Computed properties of Pb2ZrHfO6 (P4mm)

Pb2ZrHfO6 was built from Pb2ZrTiO6 (P4mm; itself made from PbTiO3 by substitution) by replacing Ti by Hf.

Structure relaxed by PBE in the program VASP. Also run on that structure: the hybrid HSE06 (VASP). Relaxed separately: the machine-learned potential MACE-MPA-0.

Computing times, on virtual CPUs of a shared server
Method | k-points | One run
PBE (VASP) | 6×6×8 | not given
rSCAN (GPAW) | 6×6×8 | 6.1 min on 8 CPUs
HSE06 (VASP) | 3×3×4 | not given
MACE-MPA-0 | n/a | under 1 s on 1 CPU
One run is the wall time to compute the 10-atom cell from scratch, at fixed geometry with those k-points, plus any analysis of its bands, orbitals and charges, which differs between methods.

A machine-learned potential finds that this structure, once disturbed, distorts and gains at least 12 meV per atom. The HSE06 k-mesh misses a band edge, which was reached by a step of 0.30 eV along the PBE bands. Spin-orbit coupling is left out of the properties listed below, though the crystal holds Pb.

{"space_group": "P4mm (No. 99)", "abc_angstrom": [5.878, 5.878, 4.265], "angles": [90, 90, 90], "sites": [["O", "4d", 0.2513, 0.2513, 0.5095], ["O", "1a", 0, 0, 0.9749], ["O", "1b", 0.5, 0.5, 0.9777], ["Hf", "1b", 0.5, 0.5, 0.4445], ["Zr", "1a", 0, 0, 0.441], ["Pb", "2c", 0, 0.5, 0.8717]]}

Band gap (eV): PBE gives 2.25, HSE06 gives 3.27
Formation energy (eV/atom): PBE gives −2.537, MACE-MPA-0 gives −2.653
Volume per atom (Å³): PBE gives 14.74, MACE-MPA-0 gives 14.88
Harmonic-mean electron mass (m_e): PBE gives 0.333
Harmonic-mean hole mass (m_e): PBE gives 0.61

In PBE the gap is indirect; the valence edge is mainly O p and Pb s; the conduction edge is mainly Pb p.

At 0 K, MACE-MPA-0 finds it unstable, with imaginary vibration at the zone centre (down to 59i cm⁻¹).